Cu2OSe (C2)

The starting structure is that of CuO (C2/c), with half of the O replaced by Se in one ordered arrangement.

Method
We optimised the atoms and lattice with plane-wave LDA, keeping the symmetry. For comparison we relaxed it with the machine-learned potential PET-OMat-S.

Computing times, on virtual CPUs of a shared Intel Xeon (Granite Rapids) server
Method | k-points | One run
LDA | 13×13×7 | 3.7 min on 1 CPU
r2SCAN | 13×13×7 | 2.1 min on 1 CPU
HSE06 | 7×7×4 | 2.3 min on 2 CPUs
PET-OMat-S | n/a | under 1 s on 1 CPU
One run is the wall time to compute the 4-atom cell from scratch, at fixed geometry with those k-points, plus any analysis of its bands, orbitals and charges, which differs between methods.

The density of states is a broadened average over interpolated bands, and can be 20% or more from the value at the Fermi level itself. The Fermi velocity is from interpolated bands, which at times puts it 10 to 20% too low.

Structure
data_Cu2OSe
_symmetry_space_group_name_H-M 'C2'
_symmetry_Int_Tables_number 5
_cell_length_a 4.447
_cell_length_b 4.427
_cell_length_c 5.757
_cell_angle_alpha 90
_cell_angle_beta 92.8
_cell_angle_gamma 90
loop_
_atom_site_label
_atom_site_fract_x
_atom_site_fract_y
_atom_site_fract_z
O1 0 0.5123 0.5
Cu1 0.2508 0.2517 0.6974
Se1 0 0.4844 0

Properties
Formation energy (eV/atom): LDA gives −0.364
Volume per atom (Å³): LDA gives 14.15, PET-OMat-S gives 15.34
Bulk modulus (GPa): PET-OMat-S gives 89
Density of states at E_F (states/eV per atom): LDA gives 0.41
Mean Fermi velocity (10⁵ m/s): LDA gives 4.8

It has no band gap in LDA, and the states at the Fermi level are mainly Cu d and Se p.

Stability
At 0 K, PET-OMat-S finds no imaginary vibration in a supercell of 16 atoms.